Relaxed structures: CaAgBi2

In CaAgBi2, every Bi atom was replaced by As, Sn or Pb. Each began in the structure of CaAgBi2, and the atoms and the lattice relaxed within its symmetry.

CaAgBi2 (P4/nmm), relaxed in SOGGA (VASP):
{"group": "P4/nmm", "origin": 2, "cell": {"a": 4.588, "c": 9.787}, "sites": [["Ag", "2a", 0.25, 0.75, 0], ["Bi", "2b", 0.25, 0.75, 0.5], ["Bi", "2c", 0.25, 0.25, 0.1864], ["Ca", "2c", 0.25, 0.25, 0.7617]]}

CaAgBi2 (P4/nmm), relaxed in vdW-DF-cx (VASP):
{"group": "P4/nmm", "origin": 2, "cell": {"a": 4.616, "c": 9.854}, "sites": [["Ag", "2a", 0.25, 0.75, 0], ["Bi", "2b", 0.25, 0.75, 0.5], ["Bi", "2c", 0.25, 0.25, 0.1875], ["Ca", "2c", 0.25, 0.25, 0.7622]]}

CaAgBi2 (P4/nmm), relaxed in r2SCAN (our DFT code):
{"group": "P4/nmm", "origin": 2, "cell": {"a": 4.618, "c": 10.261}, "sites": [["Ag", "2a", 0.25, 0.75, 0], ["Bi", "2b", 0.25, 0.75, 0.5], ["Bi", "2c", 0.25, 0.25, 0.1786], ["Ca", "2c", 0.25, 0.25, 0.7573]]}

CaAgBi2 (P4/nmm), relaxed in HSE12 (our DFT code):
{"group": "P4/nmm", "origin": 2, "cell": {"a": 4.636, "c": 10.128}, "sites": [["Ag", "2a", 0.25, 0.75, 0], ["Bi", "2b", 0.25, 0.75, 0.5], ["Bi", "2c", 0.25, 0.25, 0.1821], ["Ca", "2c", 0.25, 0.25, 0.758]]}

CaAgBi2 (P4/nmm), relaxed in HSE06 (our DFT code):
{"group": "P4/nmm", "origin": 2, "cell": {"a": 4.643, "c": 10.109}, "sites": [["Ag", "2a", 0.25, 0.75, 0], ["Bi", "2b", 0.25, 0.75, 0.5], ["Bi", "2c", 0.25, 0.25, 0.1827], ["Ca", "2c", 0.25, 0.25, 0.7582]]}

CaAgBi2 (P4/nmm), relaxed in LDA (SIESTA):
{"group": "P4/nmm", "origin": 2, "cell": {"a": 4.574, "c": 9.747}, "sites": [["Ag", "2a", 0.25, 0.75, 0], ["Bi", "2b", 0.25, 0.75, 0.5], ["Bi", "2c", 0.25, 0.25, 0.1859], ["Ca", "2c", 0.25, 0.25, 0.7632]]}

CaAgAs2 (P4/nmm), unstable to distortion according to a learned potential, relaxed in SOGGA (VASP):
{"group": "P4/nmm", "origin": 2, "cell": {"a": 4.017, "c": 10.01}, "sites": [["Ag", "2a", 0.25, 0.75, 0], ["As", "2b", 0.25, 0.75, 0.5], ["As", "2c", 0.25, 0.25, 0.1752], ["Ca", "2c", 0.25, 0.25, 0.7333]]}

CaAgAs2 (P4/nmm), unstable to distortion according to a learned potential, relaxed in vdW-DF-cx (VASP):
{"group": "P4/nmm", "origin": 2, "cell": {"a": 4.058, "c": 10.005}, "sites": [["Ag", "2a", 0.25, 0.75, 0], ["As", "2b", 0.25, 0.75, 0.5], ["As", "2c", 0.25, 0.25, 0.1783], ["Ca", "2c", 0.25, 0.25, 0.7339]]}

CaAgAs2 (P4/nmm), unstable to distortion according to a learned potential, relaxed in r2SCAN (our DFT code) (doubtful: it relaxed to a cell whose proportions differ from the given one's by over 8%):
{"group": "P4/nmm", "origin": 2, "cell": {"a": 3.971, "c": 10.998}, "sites": [["Ag", "2a", 0.25, 0.75, 0], ["As", "2b", 0.25, 0.75, 0.5], ["As", "2c", 0.25, 0.25, 0.1659], ["Ca", "2c", 0.25, 0.25, 0.7244]]}

CaAgAs2 (P4/nmm), unstable to distortion according to a learned potential, relaxed in HSE06 (our DFT code) (doubtful: it relaxed to a cell whose proportions differ from the given one's by over 8%):
{"group": "P4/nmm", "origin": 2, "cell": {"a": 3.945, "c": 11.233}, "sites": [["Ag", "2a", 0.25, 0.75, 0], ["As", "2b", 0.25, 0.75, 0.5], ["As", "2c", 0.25, 0.25, 0.164], ["Ca", "2c", 0.25, 0.25, 0.723]]}

CaAgSn2 (P4/nmm), relaxed in SOGGA (VASP):
{"group": "P4/nmm", "origin": 2, "cell": {"a": 4.476, "c": 9.365}, "sites": [["Ag", "2a", 0.25, 0.75, 0], ["Ca", "2c", 0.25, 0.25, 0.7643], ["Sn", "2b", 0.25, 0.75, 0.5], ["Sn", "2c", 0.25, 0.25, 0.1922]]}

CaAgSn2 (P4/nmm), relaxed in vdW-DF-cx (VASP):
{"group": "P4/nmm", "origin": 2, "cell": {"a": 4.505, "c": 9.443}, "sites": [["Ag", "2a", 0.25, 0.75, 0], ["Ca", "2c", 0.25, 0.25, 0.7649], ["Sn", "2b", 0.25, 0.75, 0.5], ["Sn", "2c", 0.25, 0.25, 0.1922]]}

CaAgSn2 (P4/nmm), relaxed in r2SCAN (our DFT code):
{"group": "P4/nmm", "origin": 2, "cell": {"a": 4.528, "c": 9.683}, "sites": [["Ag", "2a", 0.25, 0.75, 0], ["Ca", "2c", 0.25, 0.25, 0.762], ["Sn", "2b", 0.25, 0.75, 0.5], ["Sn", "2c", 0.25, 0.25, 0.1856]]}

CaAgSn2 (P4/nmm), relaxed in HSE06 (our DFT code):
{"group": "P4/nmm", "origin": 2, "cell": {"a": 4.581, "c": 9.514}, "sites": [["Ag", "2a", 0.25, 0.75, 0], ["Ca", "2c", 0.25, 0.25, 0.7641], ["Sn", "2b", 0.25, 0.75, 0.5], ["Sn", "2c", 0.25, 0.25, 0.1916]]}

CaAgPb2 (P4/nmm), relaxed in SOGGA (VASP):
{"group": "P4/nmm", "origin": 2, "cell": {"a": 4.653, "c": 9.365}, "sites": [["Ag", "2a", 0.25, 0.75, 0], ["Ca", "2c", 0.25, 0.25, 0.7748], ["Pb", "2b", 0.25, 0.75, 0.5], ["Pb", "2c", 0.25, 0.25, 0.1969]]}

CaAgPb2 (P4/nmm), relaxed in vdW-DF-cx (VASP):
{"group": "P4/nmm", "origin": 2, "cell": {"a": 4.69, "c": 9.373}, "sites": [["Ag", "2a", 0.25, 0.75, 0], ["Ca", "2c", 0.25, 0.25, 0.776], ["Pb", "2b", 0.25, 0.75, 0.5], ["Pb", "2c", 0.25, 0.25, 0.199]]}

CaAgPb2 (P4/nmm), relaxed in r2SCAN (our DFT code):
{"group": "P4/nmm", "origin": 2, "cell": {"a": 4.693, "c": 9.669}, "sites": [["Ag", "2a", 0.25, 0.75, 0], ["Ca", "2c", 0.25, 0.25, 0.7736], ["Pb", "2b", 0.25, 0.75, 0.5], ["Pb", "2c", 0.25, 0.25, 0.1924]]}

CaAgPb2 (P4/nmm), relaxed in HSE12 (our DFT code):
{"group": "P4/nmm", "origin": 2, "cell": {"a": 4.735, "c": 9.602}, "sites": [["Ag", "2a", 0.25, 0.75, 0], ["Ca", "2c", 0.25, 0.25, 0.7743], ["Pb", "2b", 0.25, 0.75, 0.5], ["Pb", "2c", 0.25, 0.25, 0.1959]]}

CaAgPb2 (P4/nmm), relaxed in HSE06 (our DFT code):
{"group": "P4/nmm", "origin": 2, "cell": {"a": 4.741, "c": 9.595}, "sites": [["Ag", "2a", 0.25, 0.75, 0], ["Ca", "2c", 0.25, 0.25, 0.7743], ["Pb", "2b", 0.25, 0.75, 0.5], ["Pb", "2c", 0.25, 0.25, 0.1962]]}

CaAgPb2 (P4/nmm), relaxed in LDA (SIESTA):
{"group": "P4/nmm", "origin": 2, "cell": {"a": 4.606, "c": 9.384}, "sites": [["Ag", "2a", 0.25, 0.75, 0], ["Ca", "2c", 0.25, 0.25, 0.7756], ["Pb", "2b", 0.25, 0.75, 0.5], ["Pb", "2c", 0.25, 0.25, 0.1959]]}

CaAgSn2 (P4/nmm), held on the lattice of CaAgBi2, relaxed in PBEsol (our DFT code):
{"group": "P4/nmm", "origin": 2, "cell": {"a": 4.603, "c": 9.862}, "sites": [["Ag", "2a", 0.25, 0.75, 0], ["Ca", "2c", 0.25, 0.25, 0.7653], ["Sn", "2b", 0.25, 0.75, 0.5], ["Sn", "2c", 0.25, 0.25, 0.1787]]}

CaAgSn2 (P4/nmm), held on the lattice of CaAgBi2, relaxed in SOGGA (VASP):
{"group": "P4/nmm", "origin": 2, "cell": {"a": 4.588, "c": 9.787}, "sites": [["Ag", "2a", 0.25, 0.75, 0], ["Ca", "2c", 0.25, 0.25, 0.7652], ["Sn", "2b", 0.25, 0.75, 0.5], ["Sn", "2c", 0.25, 0.25, 0.1806]]}

CaAgSn2 (P4/nmm), held on the lattice of CaAgBi2, relaxed in vdW-DF-cx (VASP):
{"group": "P4/nmm", "origin": 2, "cell": {"a": 4.617, "c": 9.852}, "sites": [["Ag", "2a", 0.25, 0.75, 0], ["Ca", "2c", 0.25, 0.25, 0.7663], ["Sn", "2b", 0.25, 0.75, 0.5], ["Sn", "2c", 0.25, 0.25, 0.1814]]}

CaAgSn2 (P4/nmm), held on the lattice of CaAgBi2, relaxed in r2SCAN (our DFT code):
{"group": "P4/nmm", "origin": 2, "cell": {"a": 4.619, "c": 10.258}, "sites": [["Ag", "2a", 0.25, 0.75, 0], ["Ca", "2c", 0.25, 0.25, 0.7606], ["Sn", "2b", 0.25, 0.75, 0.5], ["Sn", "2c", 0.25, 0.25, 0.1699]]}

CaAgSn2 (P4/nmm), held on the lattice of CaAgBi2, relaxed in HSE06 (our DFT code):
{"group": "P4/nmm", "origin": 2, "cell": {"a": 4.642, "c": 10.111}, "sites": [["Ag", "2a", 0.25, 0.75, 0], ["Ca", "2c", 0.25, 0.25, 0.764], ["Sn", "2b", 0.25, 0.75, 0.5], ["Sn", "2c", 0.25, 0.25, 0.1764]]}
